Monoclinic Ga5AlSb6 from first principles

Ga5AlSb6 was built from Ga5AlN6 (Cm; itself made from GaN by substitution) by replacing N by Sb.

Method
VASP relaxed the cell in PBE, with PBE PAW potentials (Al, Ga_d, Sb), a 520 eV cutoff, Gaussian smearing of 0.02 eV. A copy was also relaxed with the machine-learned potential PET-OMat-S.

Computing times, on virtual CPUs of a shared server
Method | k-points | One run
PBE (VASP) | 6×6×3 | 3.2 min on 4 CPUs
TPSS (VASP) | 6×6×3 | 6.9 min on 8 CPUs
PET-OMat-S | n/a | under 1 s on 1 CPU
One run is the wall time to compute the 12-atom cell from scratch, at fixed geometry with those k-points, plus any analysis of its bands, orbitals and charges, which differs between methods.

Structure
The crystal is monoclinic (Cm). Its primitive cell in extended XYZ format, in Å:
12
Lattice="-4.3915 0 0 2.1957 -2.1847 7.8601 0 10.4749 -0.0735" pbc="T T T"
Sb 0 3.07 4.125
Sb -2.196 1.507 7.622
Sb -2.196 5.83 6.718
Sb -2.196 6.459 2.348
Sb -2.196 0.303 1.529
Sb 0 -1.26 5.019
Al 0 1.211 6.094
Ga -2.196 4.614 4.318
Ga 0 6.162 0.825
Ga 0 7.37 6.919
Ga -2.196 8.921 3.418
Ga 0 1.844 1.732

Al has 4 Sb at 2.69 to 2.71 Å; Ga has 4 Sb at 2.68 to 2.70 Å.

Properties
Property | PBE | PET-OMat-S
Formation energy (eV/atom) | −0.149 | −0.138
Volume per atom (Å³) | 30.07 | 30.08
Bulk modulus (GPa) | n/a | 44

It has no band gap in PBE.

Stability
At 0 K, PET-OMat-S finds no imaginary vibration in a supercell of 24 atoms.